Trigonal Cu4GaAl7 from first principles

The starting structure is that of Al2Cu (I4/mmm), with 1/8 of the Al replaced by Ga in one ordered arrangement.

How was it computed?
VASP relaxed the cell in PBEsol, with PBE PAW potentials (Al, Cu, Ga_d), a 500 eV cutoff, Gaussian smearing of 0.1 eV. A copy was also relaxed with the machine-learned potential MACE-MPA-0.

Computing times, on virtual CPUs of a shared server
Method | k-points | One run
PBEsol (VASP) | 9×9×9 | 3.5 min on 4 CPUs
r2SCAN (VASP) | 9×9×9 | 5.8 min on 16 CPUs
MACE-MPA-0 | n/a | under 1 s on 1 CPU
One run is the wall time to compute the 12-atom cell from scratch, at fixed geometry with those k-points, plus any analysis of its bands, orbitals and charges, which differs between methods.

The density of states is a broadened average over interpolated bands, and can be 20% or more from the value at the Fermi level itself.

Where are the atoms?
The crystal is trigonal (R3m). Its primitive cell in extended XYZ format, in Å:
12
Lattice="3.5065 -2.0245 0.0117 3.5065 2.0245 0.0117 -2.3818 0 13.2195" pbc="T T T"
Al -0.041 0 12.393
Al 4.673 0 0.853
Al -0.008 0 2.477
Al 2.324 0 4.139
Al 4.656 0 5.802
Al -0.025 0 7.437
Al 2.307 0 9.104
Cu 2.332 0 1.655
Cu -0.017 0 4.959
Cu 4.648 0 8.285
Cu 2.299 0 11.586
Ga 4.639 0 10.766

What does the calculation predict?
Property | PBEsol | MACE-MPA-0
Formation energy (eV/atom) | −0.171 | −0.172
Volume per atom (Å³) | 15.65 | 16.19
Bulk modulus (GPa) | n/a | 96
Density of states within 0.4 eV of E_F (states/eV per atom) | 0.28 | n/a

It has no band gap in PBEsol, and the states at the Fermi level are mainly Cu p and Al p.

What is known of its stability?
At 0 K, MACE-MPA-0 finds no imaginary vibration in a supercell of 48 atoms.